Relaxed structures: VSi2

Shear strain was applied to VSi2 between [11-20] and [1-100]. The strain is the decrease of the right angle between them, in hundredths of a radian. Only the atoms relaxed in the strained cells.

VSi2 (P6222), relaxed in SOGGA (VASP):
{"group": "P6_222", "cell": {"a": 4.509, "c": 6.308}, "sites": [["Si", "6i", 0.1632, 0.3265, 0], ["V", "3c", 0, 0.5, "2/3"]]}

VSi2 (P6222), relaxed in HSE12s (our DFT code):
{"group": "P6_222", "cell": {"a": 4.506, "c": 6.273}, "sites": [["Si", "6i", 0.1628, 0.3255, 0], ["V", "3c", 0, 0.5, "2/3"]]}

VSi2 (P6222), +0.75% shear strain between [11-20] and [1-100], relaxed in r2SCAN (our DFT code):
{"group": "P2", "cell": {"a": 4.517, "b": 6.321, "c": 4.532, "beta": 119.68}, "sites": [["Si", "2e", 0.1624, 0.3332, 0.3247], ["Si", "2e", 0.1628, 0.9999, 0.8372], ["Si", "2e", 0.3252, 0.6669, 0.1626], ["V", "1b", 0, 0.6668, 0.5], ["V", "1c", 0.5, 0.3332, 0], ["V", "1d", 0.5, 0.9999, 0.5]]}

VSi2 (P6222), +0.75% shear strain between [11-20] and [1-100], relaxed in PBEsol (our DFT code):
{"group": "P2", "cell": {"a": 4.51, "b": 6.317, "c": 4.524, "beta": 119.68}, "sites": [["Si", "2e", 0.163, 0.3332, 0.3259], ["Si", "2e", 0.1633, 0.9999, 0.8366], ["Si", "2e", 0.3263, 0.6669, 0.1633], ["V", "1b", 0, 0.6669, 0.5], ["V", "1c", 0.5, 0.3332, 0], ["V", "1d", 0.5, 0.9999, 0.5]]}

VSi2 (P6222), +0.75% shear strain between [11-20] and [1-100], relaxed in SOGGA (VASP):
{"group": "P2", "cell": {"a": 4.495, "b": 6.308, "c": 4.509, "beta": 119.68}, "sites": [["Si", "2e", 0.1631, 0.3332, 0.3261], ["Si", "2e", 0.1634, 0.9999, 0.8365], ["Si", "2e", 0.3265, 0.6669, 0.1634], ["V", "1b", 0, 0.6668, 0.5], ["V", "1c", 0.5, 0.3332, 0], ["V", "1d", 0.5, 0.9999, 0.5]]}

VSi2 (P6222), +0.75% shear strain between [11-20] and [1-100], relaxed in LDA (GPAW):
{"group": "P2", "cell": {"a": 4.487, "b": 6.284, "c": 4.502, "beta": 119.68}, "sites": [["Si", "2e", 0.1632, 0.3332, 0.3263], ["Si", "2e", 0.1635, 0.9999, 0.8364], ["Si", "2e", 0.3267, 0.6668, 0.1635], ["V", "1b", 0, 0.6669, 0.5], ["V", "1c", 0.5, 0.3332, 0], ["V", "1d", 0.5, 0.9999, 0.5]]}

VSi2 (P6222), +1.5% shear strain between [11-20] and [1-100], relaxed in r2SCAN (our DFT code):
{"group": "P2", "cell": {"a": 4.502, "b": 6.321, "c": 4.532, "beta": 119.35}, "sites": [["Si", "2e", 0.1622, 0.3331, 0.3242], ["Si", "2e", 0.1629, 0.9998, 0.8369], ["Si", "2e", 0.3251, 0.667, 0.1627], ["V", "1b", 0, 0.667, 0.5], ["V", "1c", 0.5, 0.3332, 0], ["V", "1d", 0.5, 0.9998, 0.5]]}

VSi2 (P6222), +1.5% shear strain between [11-20] and [1-100], relaxed in PBEsol (our DFT code):
{"group": "P2", "cell": {"a": 4.495, "b": 6.317, "c": 4.524, "beta": 119.35}, "sites": [["Si", "2e", 0.1628, 0.3331, 0.3254], ["Si", "2e", 0.1635, 0.9998, 0.8363], ["Si", "2e", 0.3263, 0.667, 0.1634], ["V", "1b", 0, 0.667, 0.5], ["V", "1c", 0.5, 0.3331, 0], ["V", "1d", 0.5, 0.9998, 0.5]]}

VSi2 (P6222), +1.5% shear strain between [11-20] and [1-100], relaxed in SOGGA (VASP):
{"group": "P2", "cell": {"a": 4.48, "b": 6.308, "c": 4.509, "beta": 119.35}, "sites": [["Si", "2e", 0.1629, 0.3331, 0.3256], ["Si", "2e", 0.1635, 0.9998, 0.8362], ["Si", "2e", 0.3265, 0.6671, 0.1635], ["V", "1b", 0, 0.667, 0.5], ["V", "1c", 0.5, 0.3331, 0], ["V", "1d", 0.5, 0.9998, 0.5]]}

VSi2 (P6222), +1.5% shear strain between [11-20] and [1-100], relaxed in LDA (GPAW):
{"group": "P2", "cell": {"a": 4.473, "b": 6.284, "c": 4.502, "beta": 119.35}, "sites": [["Si", "2e", 0.163, 0.3332, 0.3258], ["Si", "2e", 0.1637, 0.9998, 0.8361], ["Si", "2e", 0.3267, 0.667, 0.1636], ["V", "1b", 0, 0.6671, 0.5], ["V", "1c", 0.5, 0.3331, 0], ["V", "1d", 0.5, 0.9998, 0.5]]}

VSi2 (P6222), +2.25% shear strain between [11-20] and [1-100], relaxed in r2SCAN (our DFT code):
{"group": "P2", "cell": {"a": 4.488, "b": 6.321, "c": 4.532, "beta": 119.03}, "sites": [["Si", "2e", 0.1619, 0.333, 0.3238], ["Si", "2e", 0.1631, 0.9997, 0.8366], ["Si", "2e", 0.3251, 0.6672, 0.1628], ["V", "1b", 0, 0.6672, 0.5], ["V", "1c", 0.5, 0.3331, 0], ["V", "1d", 0.5, 0.9997, 0.5]]}

VSi2 (P6222), +2.25% shear strain between [11-20] and [1-100], relaxed in PBEsol (our DFT code):
{"group": "P2", "cell": {"a": 4.48, "b": 6.317, "c": 4.525, "beta": 119.03}, "sites": [["Si", "2e", 0.1626, 0.3331, 0.325], ["Si", "2e", 0.1636, 0.9997, 0.836], ["Si", "2e", 0.3263, 0.6672, 0.1635], ["V", "1b", 0, 0.6672, 0.5], ["V", "1c", 0.5, 0.333, 0], ["V", "1d", 0.5, 0.9997, 0.5]]}

VSi2 (P6222), +2.25% shear strain between [11-20] and [1-100], relaxed in SOGGA (VASP):
{"group": "P2", "cell": {"a": 4.466, "b": 6.308, "c": 4.51, "beta": 119.03}, "sites": [["Si", "2e", 0.1627, 0.333, 0.3252], ["Si", "2e", 0.1637, 0.9997, 0.8359], ["Si", "2e", 0.3265, 0.6672, 0.1636], ["V", "1b", 0, 0.6672, 0.5], ["V", "1c", 0.5, 0.3331, 0], ["V", "1d", 0.5, 0.9997, 0.5]]}

VSi2 (P6222), +2.25% shear strain between [11-20] and [1-100], relaxed in LDA (GPAW):
{"group": "P2", "cell": {"a": 4.458, "b": 6.284, "c": 4.502, "beta": 119.03}, "sites": [["Si", "2e", 0.1628, 0.3331, 0.3254], ["Si", "2e", 0.1638, 0.9997, 0.8357], ["Si", "2e", 0.3267, 0.6672, 0.1637], ["V", "1b", 0, 0.6673, 0.5], ["V", "1c", 0.5, 0.333, 0], ["V", "1d", 0.5, 0.9997, 0.5]]}

VSi2 (P6222), +2.25% shear strain between [11-20] and [1-100], relaxed in HSE12s (our DFT code):
{"group": "P2", "cell": {"a": 4.462, "b": 6.274, "c": 4.506, "beta": 119.03}, "sites": [["Si", "2e", 0.1621, 0.3331, 0.3237], ["Si", "2e", 0.1633, 0.9998, 0.8359], ["Si", "2e", 0.3256, 0.6672, 0.1635], ["V", "1b", 0, 0.6669, 0.5], ["V", "1c", 0.5, 0.3332, 0], ["V", "1d", 0.5, 0.9999, 0.5]]}

VSi2 (P6222), +2.25% shear strain between [11-20] and [1-100], relaxed in HSE06 (our DFT code):
{"group": "P2", "cell": {"a": 4.477, "b": 6.29, "c": 4.521, "beta": 119.03}, "sites": [["Si", "2e", 0.162, 0.3331, 0.3235], ["Si", "2e", 0.1631, 0.9998, 0.8363], ["Si", "2e", 0.3252, 0.6671, 0.1631], ["V", "1b", 0, 0.6671, 0.5], ["V", "1c", 0.5, 0.3331, 0], ["V", "1d", 0.5, 0.9998, 0.5]]}
